Relaxed structures: NbRu3

Biaxial strain was applied to NbRu3 in the (001) plane. Positive strain is tensile. The atoms and the rest of the lattice relaxed, so that the only stress is the imposed one.

NbRu3 (Pm-3m), relaxed in PBE+D3(BJ) (our DFT code):
{"group": "Pm-3m", "cell": {"a": 3.859}, "sites": [["Nb", "1a", 0, 0, 0], ["Ru", "3c", 0, 0.5, 0.5]]}

NbRu3 (Pm-3m), relaxed in PBE (SIESTA):
{"group": "Pm-3m", "cell": {"a": 3.9}, "sites": [["Nb", "1a", 0, 0, 0], ["Ru", "3c", 0, 0.5, 0.5]]}

NbRu3 (Pm-3m), -0.8% biaxial strain in the (001) plane, relaxed in PBEsol (VASP):
{"group": "P4/mmm", "cell": {"a": 3.819, "c": 3.886}, "sites": [["Nb", "1a", 0, 0, 0], ["Ru", "1c", 0.5, 0.5, 0], ["Ru", "2e", 0, 0.5, 0.5]]}

NbRu3 (Pm-3m), -0.8% biaxial strain in the (001) plane, relaxed in PBE+D3(BJ) (our DFT code):
{"group": "P4/mmm", "cell": {"a": 3.828, "c": 3.893}, "sites": [["Nb", "1a", 0, 0, 0], ["Ru", "1c", 0.5, 0.5, 0], ["Ru", "2e", 0, 0.5, 0.5]]}

NbRu3 (Pm-3m), -0.8% biaxial strain in the (001) plane, relaxed in r2SCAN (our DFT code):
{"group": "P4/mmm", "cell": {"a": 3.84, "c": 3.908}, "sites": [["Nb", "1a", 0, 0, 0], ["Ru", "1c", 0.5, 0.5, 0], ["Ru", "2e", 0, 0.5, 0.5]]}

NbRu3 (Pm-3m), -1.6% biaxial strain in the (001) plane, relaxed in PBEsol (VASP):
{"group": "P4/mmm", "cell": {"a": 3.788, "c": 3.919}, "sites": [["Nb", "1a", 0, 0, 0], ["Ru", "1c", 0.5, 0.5, 0], ["Ru", "2e", 0, 0.5, 0.5]]}

NbRu3 (Pm-3m), -1.6% biaxial strain in the (001) plane, relaxed in PBE+D3(BJ) (our DFT code):
{"group": "P4/mmm", "cell": {"a": 3.797, "c": 3.927}, "sites": [["Nb", "1a", 0, 0, 0], ["Ru", "1c", 0.5, 0.5, 0], ["Ru", "2e", 0, 0.5, 0.5]]}

NbRu3 (Pm-3m), -1.6% biaxial strain in the (001) plane, relaxed in r2SCAN (our DFT code):
{"group": "P4/mmm", "cell": {"a": 3.81, "c": 3.942}, "sites": [["Nb", "1a", 0, 0, 0], ["Ru", "1c", 0.5, 0.5, 0], ["Ru", "2e", 0, 0.5, 0.5]]}

NbRu3 (Pm-3m), -2.4% biaxial strain in the (001) plane, relaxed in PBEsol (VASP):
{"group": "P4/mmm", "cell": {"a": 3.758, "c": 3.957}, "sites": [["Nb", "1a", 0, 0, 0], ["Ru", "1c", 0.5, 0.5, 0], ["Ru", "2e", 0, 0.5, 0.5]]}

NbRu3 (Pm-3m), -2.4% biaxial strain in the (001) plane, relaxed in PBE+D3(BJ) (our DFT code):
{"group": "P4/mmm", "cell": {"a": 3.766, "c": 3.963}, "sites": [["Nb", "1a", 0, 0, 0], ["Ru", "1c", 0.5, 0.5, 0], ["Ru", "2e", 0, 0.5, 0.5]]}

NbRu3 (Pm-3m), -2.4% biaxial strain in the (001) plane, relaxed in r2SCAN (our DFT code):
{"group": "P4/mmm", "cell": {"a": 3.779, "c": 3.981}, "sites": [["Nb", "1a", 0, 0, 0], ["Ru", "1c", 0.5, 0.5, 0], ["Ru", "2e", 0, 0.5, 0.5]]}

NbRu3 (Pm-3m), -2.4% biaxial strain in the (001) plane, relaxed in PBE (SIESTA):
{"group": "P4/mmm", "cell": {"a": 3.806, "c": 4.01}, "sites": [["Nb", "1a", 0, 0, 0], ["Ru", "1c", 0.5, 0.5, 0], ["Ru", "2e", 0, 0.5, 0.5]]}

NbRu3 (Pm-3m), -2.4% biaxial strain in the (001) plane, other dimensions held, relaxed in PBEsol (VASP):
{"group": "P4/mmm", "cell": {"a": 3.758, "c": 3.85}, "sites": [["Nb", "1a", 0, 0, 0], ["Ru", "1c", 0.5, 0.5, 0], ["Ru", "2e", 0, 0.5, 0.5]]}

NbRu3 (Pm-3m), -2.4% biaxial strain in the (001) plane, other dimensions held, relaxed in PBE+D3(BJ) (our DFT code):
{"group": "P4/mmm", "cell": {"a": 3.766, "c": 3.859}, "sites": [["Nb", "1a", 0, 0, 0], ["Ru", "1c", 0.5, 0.5, 0], ["Ru", "2e", 0, 0.5, 0.5]]}

NbRu3 (Pm-3m), -2.4% biaxial strain in the (001) plane, other dimensions held, relaxed in r2SCAN (our DFT code):
{"group": "P4/mmm", "cell": {"a": 3.779, "c": 3.871}, "sites": [["Nb", "1a", 0, 0, 0], ["Ru", "1c", 0.5, 0.5, 0], ["Ru", "2e", 0, 0.5, 0.5]]}
